Crystal record: CaMgLi (I4mm)

This crystal was modelled from CaMgCu (I4mm) by replacing Cu by Li.

Method
The geometry is from r2SCAN (our DFT code, 500 eV cutoff) under symmetry constraints. Values from the hybrid HSE06 (our DFT code) follow a separate relaxation.

Computing times, on virtual CPUs of a shared AMD EPYC server
Method | k-points | One run
r2SCAN (our DFT code) | 10×10×10 | 34 s on 1 CPU
SCAN (VASP) | 10×10×10 | not given
HSE12s (our DFT code) | 8×8×8 | 55 s on 2 CPUs
HSE06 (our DFT code) | 8×8×8 | 48 s on 2 CPUs
One run is the wall time to compute the 3-atom cell from scratch, at fixed geometry with those k-points, plus any analysis of its bands, orbitals and charges, which differs between methods.

The plasma energy is the unscreened one, from the bands' slopes on the Fermi surface, which was sampled on a fine grid of its own, and not on the k-mesh. It is not the plasmon's energy, which is shifted by transitions between bands. Among metals that have been measured, Drude fits to optical data mostly come within 10% of such values for simple and noble metals. They are up to about 40% lower for transition metals and their compounds, and lower still for strongly correlated ones. The mean over directions is a root mean square. The resistivity is only the part that phonons cause in a perfect, ordered crystal, by the Boltzmann equation with harmonic phonons and no thermal expansion. In tests, half of 74 compounds measured 1.1 to 2 times r2SCAN's value, or 1.2 to 2.1 times PBEsol's, in part from their defects. A quarter measured more, carbides often several times as much, and a few about a third less than was computed. The mean over directions is the inverse of the mean conductivity, and is near a polycrystal's value. HSE06 tends to make a metal's bands too wide and its moments too large, so a GGA is often nearer to measurement.

Structure
The crystal is tetragonal (I4mm). Its primitive cell in extended XYZ format, in Å:
3
Lattice="-3.7853 0 0 0 3.7853 0 1.8926 -1.8926 -5.7932" pbc="T T T"
Mg -1.893 1.893 -2.418
Ca 0 0 -0.208
Li 0 0 -3.808

Stability
At 0 K, r2SCAN finds no imaginary vibration in a supercell of 192 atoms.

Properties
Property | r2SCAN | HSE06
Formation energy (eV/atom) | −0.037 | −0.049
Volume per atom (Å³) | 27.67 | 27.92
Resistivity from phonons at 300 K (mean over directions), in μΩ cm | 14.3 | n/a
Drude plasma energy (mean over directions), in eV | 4.95 | n/a

It has no band gap in r2SCAN. It has none in HSE12s or HSE06 either. Local-orbital LDA in the program SIESTA disagrees on the volume per atom, giving 25.24 Å³. LDA in the program VASP disagrees on the volume per atom, giving 25.43 Å³. Local-orbital PBEsol in the program CP2K has no result, as it failed a test of convergence.